Crystal record: AgPbN (P63mc)

This crystal was modelled from AgSnN (P63mc; itself made from LiSnN by substitution) by replacing Sn by Pb.

How was it computed?
We optimised the atoms and lattice with plane-wave PBE in VASP, keeping the symmetry. For comparison we relaxed it with the machine-learned potential PET-OMat-S.

Computing times, on virtual CPUs of a shared server
Method | k-points | One run
PBE (VASP) | 14×14×4 | 1.7 min on 1 CPU
SCAN (VASP) | 14×14×4 | 4.5 min on 1 CPU
PET-OMat-S | n/a | under 1 s on 1 CPU
One run is the wall time to compute the 6-atom cell from scratch, at fixed geometry with those k-points, plus any analysis of its bands, orbitals and charges, which differs between methods.

A machine-learned potential finds that this structure, once disturbed, distorts and gains at least 157 meV per atom. The density of states is a broadened average over interpolated bands, and can be 20% or more from the value at the Fermi level itself. The orbitals' densities at the program's own Fermi level add up to more than the PBE density of states. Two such values in three are over 10% too low, and some by half.

What does the calculation predict?
Method | Formation energy (eV/atom) | Volume per atom (Å³) | Density of states at E_F (states/eV per atom)
PBE | 0.752 | 18.45 | 0.11
PET-OMat-S | 0.711 | 18.50 | n/a

It has no band gap in PBE, and the states at the Fermi level are mainly N p and Ag d.

What is known of its stability?
At 0 K, PET-OMat-S finds it unstable, with imaginary vibration at the zone centre (down to 31i cm⁻¹). In PBE it is unstable against its elements.

Where are the atoms?
The crystal is hexagonal (P63mc). Its primitive cell in JSON:
{"lattice_angstrom": [[3.4756, 0.0, 0.0], [-1.7378, 3.01, 0.0], [0.0, 0.0, 10.5844]], "species": ["N", "N", "Ag", "Ag", "Pb", "Pb"], "fractional": [[0.3333, 0.6667, 0.6007], [0.6667, 0.3333, 0.1007], [0.6667, 0.3333, 0.7559], [0.3333, 0.6667, 0.2559], [0.0, 0.0, 0.488], [0.0, 0.0, 0.988]]}